InGa2As2Sb (I-4m2)

The starting structure is that of GaAs (F-43m), with 1/3 of the Ga replaced by In and 1/3 of the As replaced by Sb in one ordered arrangement.

How was it computed?
VASP relaxed the cell in PBEsol, with PBE PAW potentials (Ga_d, As, In_d, Sb), a 450 eV cutoff, Gaussian smearing of 0.02 eV. A copy was also relaxed with the machine-learned potential PET-OMat-S.

Computing times, on virtual CPUs of a shared server
Method | k-points | One run
PBEsol (VASP) | 6×6×6 | 69 s on 1 CPU
r2SCAN (VASP) | 6×6×6 | 2.1 min on 1 CPU
PET-OMat-S | n/a | under 1 s on 1 CPU
One run is the wall time to compute the 6-atom cell from scratch, at fixed geometry with those k-points, plus any analysis of its bands, orbitals and charges, which differs between methods.

The hardness isn't simulated, but is estimated as 0.151 times the shear modulus, by Teter's empirical rule. In tests on known covalent crystals, that was typically within 20% of the measured hardness, and at times 50% off. It leaves out the hardening of real samples by alloying, dopants and other defects.

Where are the atoms?
The crystal is tetragonal (I-4m2). Its primitive cell in extended XYZ format, in Å:
6
Lattice="-2.98 0 -2.98 2.98 0 -2.98 -2.98 -8.9387 0" pbc="T T T"
Ga -2.98 -2.911 -2.98
Ga 0 -6.028 -2.98
As -1.49 -7.37 -1.49
As -1.49 -1.568 -1.49
In 0 0 -2.98
Sb -1.49 -4.469 -4.47

In has 4 As at 2.63 Å; Ga has 2 As at 2.50 and 2 Sb at 2.62 Å.

What does the calculation predict?
Property | PBEsol | PET-OMat-S
Formation energy (eV/atom) | −0.183 | −0.215
Volume per atom (Å³) | 26.46 | 27.79
Bulk modulus (GPa) | 58 | 49
Vickers hardness estimate (GPa) | 4.8 | 4.4
Shear modulus (GPa) | 32 | 29
Debye temperature from elasticity (K) | 267 | 256
Highest TO phonon at Γ (cm⁻¹) | 237 | 226

It has no band gap in PBEsol.

What is known of its stability?
At 0 K, PBEsol finds no imaginary vibration at the zone centre.